Relaxed structures: H2CdO2

The amount of Ag in H2CdO2 was varied, by putting it in place of one Cd atom in cells of 30 and 20 atoms. In each cell the atoms and the lattice relaxed.

Ag substituting for Cd in H2CdO2 (P-3m1), 16.7% Ag, spin-polarized, relaxed in PBE+D3(BJ) (VASP):
{"group": "P-1", "cell": {"a": 6.111, "b": 6.112, "c": 9.118, "alpha": 90.75, "beta": 90.83, "gamma": 118.49}, "sites": [["Ag", "1e", 0.5, 0.5, 0], ["Cd", "1h", 0.5, 0.5, 0.5], ["Cd", "2i", 0.1642, 0.8359, 0.0004], ["Cd", "2i", 0.1666, 0.8334, 0.5004], ["H", "2i", 0.1477, 0.1497, 0.2403], ["H", "2i", 0.1522, 0.1538, 0.7286], ["H", "2i", 0.1604, 0.4882, 0.2721], ["H", "2i", 0.1865, 0.4933, 0.7793], ["H", "2i", 0.4844, 0.159, 0.2721], ["H", "2i", 0.4895, 0.1848, 0.7793], ["O", "2i", 0.1383, 0.1386, 0.1336], ["O", "2i", 0.1608, 0.4943, 0.379], ["O", "2i", 0.1741, 0.1742, 0.6227], ["O", "2i", 0.1771, 0.4996, 0.8862], ["O", "2i", 0.4936, 0.1608, 0.3791], ["O", "2i", 0.4989, 0.177, 0.8862]]}

Ag substituting for Cd in H2CdO2 (P-3m1), 25% Ag, spin-polarized, relaxed in PBE+D3(BJ) (VASP):
{"group": "C2/m", "cell": {"a": 9.08, "b": 7.211, "c": 7.529, "beta": 126.27}, "sites": [["Ag", "2a", 0, 0, 0], ["Cd", "2b", 0, 0.5, 0], ["Cd", "4f", 0.25, 0.25, 0.5], ["H", "4i", 0.0601, 0.5, 0.6628], ["H", "4i", 0.0726, 0, 0.7021], ["H", "8j", 0.1857, 0.2514, 0.8342], ["O", "4i", 0.0432, 0, 0.3153], ["O", "4i", 0.0479, 0.5, 0.3383], ["O", "8j", 0.2097, 0.2594, 0.1708]]}
